Relaxed structures: Cu2ZnSiTe4

A uniaxial stress strained Cu2ZnSiTe4 along [110]. Positive strain is tensile. The atoms and the rest of the lattice relaxed, so that the only stress is the imposed one.

Cu2ZnSiTe4 (I-42m), -3% uniaxial strain along [110], relaxed in HSE06 (VASP):
{"group": "Fmm2", "cell": {"a": 8.21, "b": 8.489, "c": 12.193}, "sites": [["Cu", "8b", 0.25, 0.25, 0.2476], ["Si", "4a", 0, 0, 0.4995], ["Te", "8c", 0, 0.2392, 0.3743], ["Te", "8d", 0.2409, 0, 0.6289], ["Zn", "4a", 0, 0, 0.999]]}

Cu2ZnSiTe4 (I-42m), -3% uniaxial strain along [110], relaxed in PBEsol (Quantum ESPRESSO):
{"group": "Fmm2", "cell": {"a": 8.16, "b": 8.424, "c": 12.014}, "sites": [["Cu", "8b", 0.25, 0.25, 0.2476], ["Si", "4a", 0, 0, 0.4994], ["Te", "8c", 0, 0.2431, 0.3717], ["Te", "8d", 0.2443, 0, 0.6315], ["Zn", "4a", 0, 0, 0.9989]]}

Cu2ZnSiTe4 (I-42m), -3% uniaxial strain along [110], relaxed in r2SCAN (VASP):
{"group": "Fmm2", "cell": {"a": 8.2, "b": 8.458, "c": 12.099}, "sites": [["Cu", "8b", 0.25, 0.25, 0.2478], ["Si", "4a", 0, 0, 0.4995], ["Te", "8c", 0, 0.2418, 0.3724], ["Te", "8d", 0.243, 0, 0.6305], ["Zn", "4a", 0, 0, 0.9991]]}

Cu2ZnSiTe4 (I-42m), -1.5% uniaxial strain along [110], relaxed in HSE06 (VASP):
{"group": "Fmm2", "cell": {"a": 8.337, "b": 8.466, "c": 12.055}, "sites": [["Cu", "8b", 0.25, 0.25, 0.2489], ["Si", "4a", 0, 0, 0.4997], ["Te", "8c", 0, 0.2395, 0.373], ["Te", "8d", 0.2402, 0, 0.6284], ["Zn", "4a", 0, 0, 0.9996]]}

Cu2ZnSiTe4 (I-42m), -1.5% uniaxial strain along [110], relaxed in PBEsol (Quantum ESPRESSO):
{"group": "Fmm2", "cell": {"a": 8.286, "b": 8.415, "c": 11.916}, "sites": [["Cu", "8b", 0.25, 0.25, 0.2489], ["Si", "4a", 0, 0, 0.4997], ["Te", "8c", 0, 0.2431, 0.3706], ["Te", "8d", 0.2436, 0, 0.631], ["Zn", "4a", 0, 0, 0.9996]]}

Cu2ZnSiTe4 (I-42m), +1.5% uniaxial strain along [110], relaxed in HSE06 (VASP):
{"group": "Fmm2", "cell": {"a": 8.474, "b": 8.591, "c": 11.882}, "sites": [["Cu", "8b", 0.25, 0.25, 0.249], ["Si", "4a", 0, 0, 0.4996], ["Te", "8c", 0, 0.2388, 0.3725], ["Te", "8d", 0.2393, 0, 0.6288], ["Zn", "4a", 0, 0, 0.9998]]}

Cu2ZnSiTe4 (I-42m), +1.5% uniaxial strain along [110], relaxed in PBEsol (Quantum ESPRESSO):
{"group": "Fmm2", "cell": {"a": 8.411, "b": 8.538, "c": 11.705}, "sites": [["Cu", "8b", 0.25, 0.25, 0.2489], ["Si", "4a", 0, 0, 0.4995], ["Te", "8c", 0, 0.2426, 0.37], ["Te", "8d", 0.2429, 0, 0.6315], ["Zn", "4a", 0, 0, 0.9997]]}

Cu2ZnSiTe4 (I-42m), +3% uniaxial strain along [110], relaxed in HSE06 (VASP):
{"group": "Fmm2", "cell": {"a": 8.475, "b": 8.718, "c": 11.782}, "sites": [["Cu", "8b", 0.25, 0.25, 0.248], ["Si", "4a", 0, 0, 0.4991], ["Te", "8c", 0, 0.2381, 0.3729], ["Te", "8d", 0.2391, 0, 0.6297], ["Zn", "4a", 0, 0, 0.9998]]}

Cu2ZnSiTe4 (I-42m), +3% uniaxial strain along [110], relaxed in PBEsol (Quantum ESPRESSO):
{"group": "Fmm2", "cell": {"a": 8.407, "b": 8.665, "c": 11.601}, "sites": [["Cu", "8b", 0.25, 0.25, 0.2478], ["Si", "4a", 0, 0, 0.499], ["Te", "8c", 0, 0.2423, 0.3705], ["Te", "8d", 0.2428, 0, 0.6326], ["Zn", "4a", 0, 0, 0.9994]]}

Cu2ZnSiTe4 (I-42m), +3% uniaxial strain along [110], relaxed in r2SCAN (VASP):
{"group": "Fmm2", "cell": {"a": 8.456, "b": 8.707, "c": 11.702}, "sites": [["Cu", "8b", 0.25, 0.25, 0.248], ["Si", "4a", 0, 0, 0.4991], ["Te", "8c", 0, 0.2407, 0.3713], ["Te", "8d", 0.2414, 0, 0.6314], ["Zn", "4a", 0, 0, 0.9995]]}

Cu2ZnSiTe4 (I-42m), +3% uniaxial strain along [110], other dimensions held, relaxed in HSE06 (VASP):
{"group": "Fmm2", "cell": {"a": 8.464, "b": 8.718, "c": 11.957}, "sites": [["Cu", "8b", 0.25, 0.25, 0.248], ["Si", "4a", 0, 0, 0.4991], ["Te", "8c", 0, 0.2379, 0.3734], ["Te", "8d", 0.239, 0, 0.6292], ["Zn", "4a", 0, 0, 0.9998]]}

Cu2ZnSiTe4 (I-42m), +3% uniaxial strain along [110], other dimensions held, relaxed in PBEsol (Quantum ESPRESSO):
{"group": "Fmm2", "cell": {"a": 8.412, "b": 8.665, "c": 11.812}, "sites": [["Cu", "8b", 0.25, 0.25, 0.2479], ["Si", "4a", 0, 0, 0.4991], ["Te", "8c", 0, 0.242, 0.3707], ["Te", "8d", 0.2426, 0, 0.6321], ["Zn", "4a", 0, 0, 0.9995]]}

Cu2ZnSiTe4 (I-42m), +3% uniaxial strain along [110], other dimensions held, relaxed in r2SCAN (VASP):
{"group": "Fmm2", "cell": {"a": 8.454, "b": 8.707, "c": 11.903}, "sites": [["Cu", "8b", 0.25, 0.25, 0.2481], ["Si", "4a", 0, 0, 0.4991], ["Te", "8c", 0, 0.2405, 0.3716], ["Te", "8d", 0.2413, 0, 0.6309], ["Zn", "4a", 0, 0, 0.9997]]}
